Relaxed structures: WAs2

In WAs2, one W atom in 12 was replaced by Sc, Mn or Fe. All runs used one cell of 36 atoms, in which the atoms and the lattice relaxed.

WAs2 (C2/m), relaxed in SG4 (VASP):
{"group": "C2/m", "cell": {"a": 9.057, "b": 3.288, "c": 7.666, "beta": 119.16}, "sites": [["As", "4i", 0.0977, 0.5, 0.8902], ["As", "4i", 0.1451, 0, 0.5319], ["W", "4i", 0.1521, 0, 0.2004]]}

Sc substituting for W in WAs2 (C2/m), 1 in 12, relaxed in r2SCAN (our DFT code):
36
Lattice="0.7626 5.0457 6.7209 0.7626 -5.0457 6.7209 9.1408 0 0.0142" pbc="T T T"
As 3.358 0 0.731
Sc 0.704 0 1.326
As 1.473 -1.703 3.175
As 6.023 0 3.158
As 1.473 1.703 3.175
As 3.866 -1.707 3.578
As 8.412 0 3.601
As 3.866 1.707 3.578
W 4.717 -3.355 5.381
W 9.247 -1.691 5.387
W 4.669 0 5.362
W 9.247 1.691 5.387
W 4.717 3.355 5.381
As 2.053 -3.298 5.995
As 6.6 -1.671 6.012
As 2.025 0 5.987
As 6.6 1.671 6.012
As 2.053 3.298 5.995
As 8.595 -3.303 7.389
As 4.046 -1.669 7.449
As 4.046 1.669 7.449
As 8.595 3.303 7.389
As 8.614 0 7.462
W 5.977 -3.324 8.063
W 1.406 -1.646 8.078
W 5.953 0 8.088
W 1.406 1.646 8.078
W 5.977 3.324 8.063
As 6.8 -1.681 9.881
As 2.231 0 9.895
As 6.8 1.681 9.881
As 9.216 -1.68 10.316
As 4.642 0 10.321
As 9.216 1.68 10.316
W 9.975 0 12.126
As 7.388 0 12.742

Sc substituting for W in WAs2 (C2/m), 1 in 12, relaxed in PBEsol (our DFT code):
36
Lattice="0.7789 4.9667 6.7028 0.7789 -4.9667 6.7028 9.1184 0 0.0389" pbc="T T T"
As 3.328 0 0.755
Sc 0.694 0 1.314
As 1.473 -1.67 3.166
As 6.018 0 3.168
As 1.473 1.67 3.166
As 3.867 -1.681 3.578
As 8.413 0 3.611
As 3.867 1.681 3.578
W 4.718 -3.309 5.383
W 9.243 -1.668 5.405
W 4.673 0 5.365
W 9.243 1.668 5.405
W 4.718 3.309 5.383
As 2.08 -3.256 5.965
As 6.615 -1.647 5.998
As 2.054 0 5.96
As 6.615 1.647 5.998
As 2.08 3.256 5.965
As 8.581 -3.261 7.413
As 8.581 3.261 7.413
As 4.043 -1.649 7.451
As 8.593 0 7.473
As 4.043 1.649 7.451
W 1.419 -1.622 8.049
W 1.419 1.622 8.049
W 5.985 -3.28 8.055
W 5.961 0 8.071
W 5.985 3.28 8.055
As 6.81 -1.654 9.869
As 2.251 0 9.868
As 6.81 1.654 9.869
As 9.222 -1.653 10.31
As 4.658 0 10.298
As 9.222 1.653 10.31
W 9.996 0 12.12
As 7.419 0 12.714

Sc substituting for W in WAs2 (C2/m), 1 in 12, relaxed in HSE06 (our DFT code):
36
Lattice="0.7414 4.9849 6.7111 0.7414 -4.9849 6.7111 9.0939 0 -0.0093" pbc="T T T"
As 3.34 0 0.734
Sc 0.705 0 1.323
As 1.465 -1.675 3.178
As 5.988 0 3.152
As 1.465 1.675 3.178
As 3.834 -1.689 3.554
As 8.355 0 3.553
As 3.834 1.689 3.554
W 9.182 -1.669 5.346
W 4.63 0 5.338
W 9.182 1.669 5.346
W 4.681 -3.323 5.354
W 4.681 3.323 5.354
As 2.033 -3.248 5.973
As 6.551 -1.649 5.971
As 2.001 0 5.967
As 6.551 1.649 5.971
As 2.033 3.248 5.973
As 8.523 -3.254 7.355
As 4.005 -1.644 7.449
As 8.546 0 7.439
As 4.005 1.644 7.449
As 8.523 3.254 7.355
W 5.929 -3.285 8.05
W 5.929 3.285 8.05
W 1.38 -1.632 8.071
W 5.901 0 8.081
W 1.38 1.632 8.071
As 6.749 -1.656 9.868
As 2.193 0 9.891
As 6.749 1.656 9.868
As 9.136 -1.659 10.27
As 4.58 0 10.284
As 9.136 1.659 10.27
W 9.887 0 12.1
As 7.317 0 12.695

Mn substituting for W in WAs2 (C2/m), 1 in 12, spin-polarized, relaxed in r2SCAN (our DFT code):
36
Lattice="0.7584 5.0449 6.687 0.7584 -5.0449 6.687 9.1099 0 0.0116" pbc="T T T"
As 3.295 0 0.716
Mn 0.694 0 1.368
As 1.445 -1.676 3.105
As 5.998 0 3.125
As 1.445 1.676 3.105
As 8.397 0 3.543
As 3.842 -1.694 3.556
As 3.842 1.694 3.556
W 9.227 -1.666 5.34
W 4.666 0 5.327
W 9.227 1.666 5.34
W 4.694 -3.347 5.356
W 4.694 3.347 5.356
As 2.039 0 5.944
As 2.038 -3.305 5.985
As 6.594 -1.679 5.98
As 6.594 1.679 5.98
As 2.038 3.305 5.985
As 8.586 -3.305 7.358
As 4.031 -1.662 7.412
As 8.569 0 7.413
As 4.031 1.662 7.412
As 8.586 3.305 7.358
W 5.944 -3.334 8.023
W 1.392 -1.616 8.034
W 5.94 0 8.044
W 1.392 1.616 8.034
W 5.944 3.334 8.023
As 6.773 -1.684 9.832
As 6.773 1.684 9.832
As 2.234 0 9.868
As 9.182 -1.665 10.273
As 4.63 0 10.272
As 9.182 1.665 10.273
W 9.976 0 12.123
As 7.349 0 12.69

Mn substituting for W in WAs2 (C2/m), 1 in 12, spin-polarized, relaxed in PBEsol (our DFT code):
36
Lattice="0.7623 4.9546 6.6597 0.7623 -4.9546 6.6597 9.0404 0 0.0248" pbc="T T T"
As 3.195 0 0.73
Mn 0.577 0 1.417
As 1.418 -1.611 3.051
As 5.961 0 3.124
As 1.418 1.611 3.051
As 3.812 -1.65 3.546
As 8.357 0 3.515
As 3.812 1.65 3.546
W 4.651 -3.295 5.341
W 9.179 -1.632 5.325
W 4.665 0 5.327
W 9.179 1.632 5.325
W 4.651 3.295 5.341
As 6.583 -1.659 5.95
As 2.062 0 5.907
As 6.583 1.659 5.95
As 2.043 -3.278 5.95
As 2.043 3.278 5.95
As 8.557 -3.307 7.416
As 3.997 -1.641 7.401
As 8.498 0 7.387
As 3.997 1.641 7.401
As 8.557 3.307 7.416
W 5.912 -3.296 7.999
W 1.392 -1.597 7.989
W 5.911 0 8.012
W 1.392 1.597 7.989
W 5.912 3.296 7.999
As 6.737 -1.654 9.799
As 2.229 0 9.814
As 6.737 1.654 9.799
As 9.131 -1.634 10.24
As 4.609 0 10.22
As 9.131 1.634 10.24
W 9.955 0 12.082
As 7.328 0 12.644

Mn substituting for W in WAs2 (C2/m), 1 in 12, spin-polarized, relaxed in HSE06 (our DFT code):
36
Lattice="0.7368 4.979 6.6898 0.7368 -4.979 6.6898 9.0882 0 -0.0153" pbc="T T T"
As 3.303 0 0.718
Mn 0.72 0 1.338
As 1.452 -1.654 3.143
As 5.974 0 3.141
As 1.452 1.654 3.143
As 3.822 -1.682 3.543
As 8.348 0 3.506
As 3.822 1.682 3.543
W 4.672 -3.323 5.338
W 9.178 -1.653 5.309
W 4.622 0 5.323
W 9.178 1.653 5.309
W 4.672 3.323 5.338
As 2.006 0 5.933
As 2.023 -3.248 5.96
As 6.554 -1.657 5.951
As 6.554 1.657 5.951
As 2.023 3.248 5.96
As 8.524 -3.247 7.323
As 8.524 3.247 7.323
As 3.998 -1.64 7.429
As 8.53 0 7.407
As 3.998 1.64 7.429
W 5.912 -3.289 8.026
W 1.37 -1.614 8.039
W 5.899 0 8.047
W 1.37 1.614 8.039
W 5.912 3.289 8.026
As 6.738 -1.656 9.834
As 6.738 1.656 9.834
As 2.195 0 9.876
As 9.126 -1.649 10.235
As 4.576 0 10.247
As 9.126 1.649 10.235
W 9.904 0 12.1
As 7.298 0 12.663

Fe substituting for W in WAs2 (C2/m), 1 in 12, relaxed in r2SCAN (our DFT code):
36
Lattice="0.737 5.0439 6.6646 0.737 -5.0439 6.6646 9.0526 0 -0.0111" pbc="T T T"
As 3.216 0 0.684
Fe 0.539 0 1.518
As 1.389 -1.639 3.021
As 1.389 1.639 3.021
As 5.946 0 3.095
As 3.789 -1.679 3.523
As 8.33 0 3.48
As 3.789 1.679 3.523
W 4.636 -3.339 5.32
W 9.168 -1.644 5.281
W 4.644 0 5.3
W 9.168 1.644 5.281
W 4.636 3.339 5.32
As 2.009 -3.301 5.946
As 6.552 -1.683 5.935
As 2.03 0 5.907
As 6.552 1.683 5.935
As 2.009 3.301 5.946
As 8.491 0 7.34
As 8.57 -3.345 7.371
As 3.99 -1.66 7.391
As 3.99 1.66 7.391
As 8.57 3.345 7.371
W 5.894 -3.34 7.982
W 1.371 -1.592 8
W 5.891 0 8.005
W 1.371 1.592 8
W 5.894 3.34 7.982
As 6.716 -1.683 9.789
As 2.207 0 9.84
As 6.716 1.683 9.789
As 9.112 -1.654 10.225
As 4.59 0 10.221
As 9.112 1.654 10.225
W 9.933 0 12.099
As 7.275 0 12.669

Fe substituting for W in WAs2 (C2/m), 1 in 12, relaxed in PBEsol (our DFT code):
36
Lattice="0.756 4.9642 6.6484 0.756 -4.9642 6.6484 9.0326 0 0.017" pbc="T T T"
As 3.189 0 0.717
Fe 0.535 0 1.469
As 1.397 -1.61 3.017
As 1.397 1.61 3.017
As 5.945 0 3.108
As 3.797 -1.652 3.531
As 8.333 0 3.496
As 3.797 1.652 3.531
W 4.642 -3.293 5.329
W 9.171 -1.623 5.3
W 4.659 0 5.309
W 9.171 1.623 5.3
W 4.642 3.293 5.329
As 2.036 -3.264 5.928
As 6.576 -1.661 5.931
As 2.063 0 5.885
As 6.576 1.661 5.931
As 2.036 3.264 5.928
As 8.558 -3.303 7.401
As 3.989 -1.638 7.392
As 8.48 0 7.361
As 3.989 1.638 7.392
As 8.558 3.303 7.401
W 5.903 -3.296 7.975
W 1.387 -1.576 7.975
W 5.902 0 7.996
W 1.387 1.576 7.975
W 5.903 3.296 7.975
As 6.726 -1.658 9.781
As 2.226 0 9.815
As 6.726 1.658 9.781
As 9.122 -1.628 10.224
As 4.606 0 10.205
As 9.122 1.628 10.224
W 9.948 0 12.091
As 7.312 0 12.63

Fe substituting for W in WAs2 (C2/m), 1 in 12, relaxed in SG4 (VASP):
36
Lattice="0.7593 4.9412 6.6493 0.7593 -4.9412 6.6493 9.0325 0 0.0214" pbc="T T T"
As 3.177 0 0.729
Fe 0.55 0 1.461
As 1.405 -1.604 3.023
As 1.405 1.604 3.023
As 5.951 0 3.116
As 3.798 -1.645 3.532
As 8.337 0 3.496
As 3.798 1.645 3.532
W 4.643 -3.281 5.333
W 9.173 -1.619 5.305
W 4.663 0 5.313
W 9.173 1.619 5.305
W 4.643 3.281 5.333
As 2.045 -3.253 5.927
As 6.584 -1.655 5.93
As 2.07 0 5.88
As 6.584 1.655 5.93
As 2.045 3.253 5.927
As 8.554 -3.29 7.41
As 3.986 -1.632 7.4
As 8.479 0 7.372
As 3.986 1.632 7.4
As 8.554 3.29 7.41
W 5.906 -3.283 7.979
W 1.39 -1.573 7.975
W 5.906 0 7.999
W 1.39 1.573 7.975
W 5.906 3.283 7.979
As 6.732 -1.65 9.787
As 2.23 0 9.818
As 6.732 1.65 9.787
As 9.123 -1.621 10.224
As 4.607 0 10.203
As 9.123 1.621 10.224
W 9.949 0 12.095
As 7.322 0 12.626

Fe substituting for W in WAs2 (C2/m), 1 in 12, relaxed in HSE06 (our DFT code):
36
Lattice="0.7249 4.9751 6.664 0.7249 -4.9751 6.664 9.0137 0 -0.0233" pbc="T T T"
As 3.176 0 0.715
Fe 0.718 0 1.58
As 1.417 -1.637 3.053
As 5.936 0 3.111
As 1.417 1.637 3.053
As 8.299 0 3.438
As 3.773 -1.67 3.516
As 3.773 1.67 3.516
W 4.603 -3.322 5.308
W 9.105 -1.638 5.256
W 4.609 0 5.289
W 9.105 1.638 5.256
W 4.603 3.322 5.308
As 6.507 -1.671 5.912
As 2 0 5.884
As 6.507 1.671 5.912
As 1.994 -3.257 5.952
As 1.994 3.257 5.952
As 8.506 -3.286 7.327
As 8.437 0 7.335
As 8.506 3.286 7.327
As 3.953 -1.639 7.401
As 3.953 1.639 7.401
W 5.849 -3.302 7.986
W 1.353 -1.581 7.998
W 5.844 0 8.007
W 1.353 1.581 7.998
W 5.849 3.302 7.986
As 6.674 -1.653 9.789
As 2.174 0 9.842
As 6.674 1.653 9.789
As 9.047 -1.635 10.186
As 4.53 0 10.195
As 9.047 1.635 10.186
W 9.839 0 12.073
As 7.222 0 12.647
